Ta2Ni4Al3Ga3 (I4/mmm)

This crystal was modelled from VNi2Al3 (P4/mmm) by replacing 50% of the Al by Ga in an ordered pattern, then replacing V by Ta.

Method
The geometry is from r2SCAN (500 eV cutoff) under symmetry constraints. Values from the hybrid HSE06, PBEsol and the machine-learned potential MACE-MPA-0 follow a separate relaxation.

Computing times, on virtual CPUs of a shared AMD EPYC server
Method | k-points | One run
r2SCAN | 9×9×9 | 2.2 min on 1 CPU
PBEsol | 9×9×9 | 70 s on 1 CPU
r2SCAN+rVV10 | 9×9×9 | 96 s on 1 CPU
HSE06 | 9×9×9 | 3.3 min on 16 CPUs
MACE-MPA-0 | n/a | under 1 s on 1 CPU
One run is the wall time to compute the 12-atom cell from scratch, at fixed geometry with those k-points, plus any analysis of its bands, orbitals and charges, which differs between methods.

The properties listed below are for a state with no moment on Ni. HSE06 tends to make a metal's bands too wide and its moments too large, so a GGA is often nearer to measurement. The density of states is a broadened average over interpolated bands, and can be 20% or more from the value at the Fermi level itself.

Structure
The crystal is tetragonal, I4/mmm (No. 139), with a = 4.037 Å, c = 19.540 Å. Its sites are Ga 2b (0, 0, 1/2), 4e (0, 0, 0.1486); Al 2a (0, 0, 0), 4e (0, 0, 0.3538); Ta 4d (0, 1/2, 1/4); Ni 8g (0, 1/2, 0.0743).

Properties
Property | r2SCAN | HSE06 | PBEsol | MACE-MPA-0
Formation energy (eV/atom) | −0.436 | −0.496 | −0.442 | −0.424
Volume per atom (Å³) | 13.27 | 13.31 | 13.18 | 13.56
Bulk modulus (GPa) | n/a | n/a | 175 | 171
Density of states within 0.4 eV of E_F (states/eV per atom) | 0.40 | 0.29 | 0.43 | n/a
Shear modulus (GPa) | n/a | n/a | 68 | 63
Debye temperature from elasticity (K) | n/a | n/a | 383 | 370
Highest phonon at Γ (cm⁻¹) | 336 | n/a | 329 | 302

It has no band gap in r2SCAN, and the states at the Fermi level are mainly Ni d and Ta d. It has none in HSE06 either.

Stability
At 0 K, r2SCAN finds no imaginary vibration at the zone centre.